Orthorhombic Pb5Sn3S8 from first principles

The starting structure is that of PbS (Fm-3m), with 3/8 of the Pb replaced by Sn in one ordered arrangement.

How was it computed?
Structure relaxed by r2SCAN in the program VASP. Also run on that structure: the hybrid HSE06 (VASP). Relaxed separately: PBEsol (GPAW).

Computing times, on virtual CPUs of a shared AMD EPYC server
Method | k-points | One run
r2SCAN (VASP) | 7×2×3 | not given
r2SCAN (GPAW) | 7×2×3 | 11 min on 8 CPUs
PBEsol (GPAW) | 7×2×3 | 4.3 min on 6 CPUs
SCAN (VASP) | 7×2×3 | not given
SCAN+rVV10 (VASP) | 7×2×3 | not given
revM06 (VASP) | 4×1×2 | not given
HSE06 (VASP) | 4×1×2 | not given
One run is the wall time to compute the 16-atom cell from scratch, at fixed geometry with those k-points, plus any analysis of its bands, orbitals and charges, which differs between methods.

Spin-orbit coupling is left out of the properties listed below, though the crystal holds Pb. The formation energy's elemental references include the S8 molecule.

What does the calculation predict?
Band gap (eV): r2SCAN gives 0.16, HSE06 gives 0.40, PBEsol gives 0.00
Formation energy (eV/atom): r2SCAN gives −0.565, PBEsol gives −0.515
Volume per atom (Å³): r2SCAN gives 26.10, PBEsol gives 24.80

The r2SCAN gap is so narrow that the bands may be crossed or inverted. revM06 typically makes a semiconductor's gap 1.3 eV too wide. The hybrid revM06 in the program VASP disagrees on the band gap, giving 1.65 eV.

What is known of its stability?
At 0 K, the machine-learned potential PET-OMat-S finds it unstable, with imaginary vibration at the zone centre (down to 81i cm⁻¹).

Where are the atoms?
The crystal is orthorhombic (Pmm2). Its primitive cell in POSCAR format:
Pb5Sn3S8
1.0
4.1683 0 0
0 11.8667 0
0 0 8.4438
S Sn Pb
8 3 5
Direct
0 0.7493 0.508
0.5 0.5 0.2522
0 0.2535 0.0203
0.5 0 0.7509
0 0.7465 0.0203
0.5 0.5 0.7668
0 0.2507 0.508
0.5 0 0.2486
0.5 0.2519 0.2387
0.5 0.7481 0.2387
0 0.5 0.9917
0 0 0.9962
0.5 0.7501 0.7395
0 0.5 0.489
0 0 0.4919
0.5 0.2499 0.7395

Sn has 6 S at 2.78 to 3.08 Å; Pb has 6 S at 2.86 to 3.16 Å.